Relaxed structures: MoMn2Al

Films of MoMn2Al with (110) faces were cut to different thicknesses. Each has the bulk's composition, and bare surfaces. The in-plane lattice was held at the bulk's, and all atoms relaxed.

MoMn2Al (Fm-3m), spin-polarized, relaxed in r2SCAN (doubtful):
{"group": "Fm-3m", "cell": {"a": 6.141}, "sites": [["Al", "4b", 0, 0, 0.5], ["Mn", "8c", 0.25, 0.25, 0.25], ["Mo", "4a", 0, 0, 0]]}

MoMn2Al (Fm-3m), spin-polarized, relaxed in PBEsol:
{"group": "Fm-3m", "cell": {"a": 5.824}, "sites": [["Al", "4b", 0, 0, 0.5], ["Mn", "8c", 0.25, 0.25, 0.25], ["Mo", "4a", 0, 0, 0]]}

The (110) surface of MoMn2Al (Fm-3m), 4.1 Å film, spin-polarized, relaxed in r2SCAN (doubtful):
8
Lattice="4.3421 0 0 0 6.1407 0 0 0 15.0593" pbc="T T F"
Mn 0 1.65 6.3
Mn 0 4.49 6.3
Al 2.171 0 6.473
Mo 2.171 3.07 6.792
Mo 0 0 8.268
Al 0 3.07 8.586
Mn 2.171 1.42 8.76
Mn 2.171 4.721 8.76

The (110) surface of MoMn2Al (Fm-3m), 4.1 Å film, spin-polarized, relaxed in PBEsol (doubtful):
8
Lattice="4.1185 0 0 0 5.8245 0 0 0 15.0593" pbc="T T F"
Al 2.059 0 6.194
Mo 2.059 2.912 6.513
Mn 0 1.457 6.659
Mn 0 4.367 6.659
Mn 2.059 1.455 8.4
Mn 2.059 4.37 8.4
Mo 0 0 8.547
Al 0 2.912 8.865

The (110) surface of MoMn2Al (Fm-3m), 6.2 Å film, spin-polarized, relaxed in r2SCAN (doubtful):
12
Lattice="4.3421 0 0 0 6.1407 0 0 0 17.1185" pbc="T T F"
Mn 0 1.588 6.327
Mn 0 4.553 6.327
Al 2.171 0 6.445
Mo 2.171 3.07 6.509
Mo 0 0 8.559
Mn 2.171 1.578 8.559
Al 0 3.07 8.559
Mn 2.171 4.563 8.559
Mo 2.171 3.07 10.61
Al 2.171 0 10.673
Mn 0 1.588 10.791
Mn 0 4.553 10.791

The (110) surface of MoMn2Al (Fm-3m), 6.2 Å film, spin-polarized, relaxed in PBEsol:
12
Lattice="4.1185 0 0 0 5.8245 0 0 0 17.1185" pbc="T T F"
Al 2.059 0 6.316
Mn 0 1.481 6.555
Mo 2.059 2.912 6.557
Mn 0 4.343 6.555
Mo 0 0 8.559
Mn 2.059 1.446 8.559
Al 0 2.912 8.559
Mn 2.059 4.378 8.559
Mn 0 1.481 10.563
Mo 2.059 2.912 10.561
Mn 0 4.343 10.563
Al 2.059 0 10.803

The (110) surface of MoMn2Al (Fm-3m), 8.2 Å film, spin-polarized, relaxed in r2SCAN (doubtful):
16
Lattice="4.3421 0 0 0 6.1407 0 0 0 19.1778" pbc="T T F"
Mn 0 1.599 6.288
Mn 0 4.542 6.288
Al 2.171 0 6.359
Mo 2.171 3.07 6.456
Mo 0 0 8.483
Mn 2.171 1.562 8.501
Al 0 3.07 8.544
Mn 2.171 4.579 8.501
Al 2.171 0 10.634
Mn 0 1.508 10.677
Mo 2.171 3.07 10.695
Mn 0 4.632 10.677
Mo 0 0 12.721
Al 0 3.07 12.818
Mn 2.171 1.471 12.89
Mn 2.171 4.669 12.89

The (110) surface of MoMn2Al (Fm-3m), 8.2 Å film, spin-polarized, relaxed in PBEsol:
16
Lattice="4.1185 0 0 0 5.8245 0 0 0 19.1778" pbc="T T F"
Al 2.059 0 6.327
Mo 2.059 2.912 6.527
Mn 0 1.51 6.576
Mn 0 4.315 6.576
Mn 2.059 1.47 8.51
Mn 2.059 4.354 8.51
Mo 0 0 8.556
Al 0 2.912 8.634
Al 2.059 0 10.544
Mo 2.059 2.912 10.621
Mn 0 1.442 10.668
Mn 0 4.382 10.668
Mn 2.059 1.403 12.602
Mn 2.059 4.422 12.602
Mo 0 0 12.651
Al 0 2.912 12.851
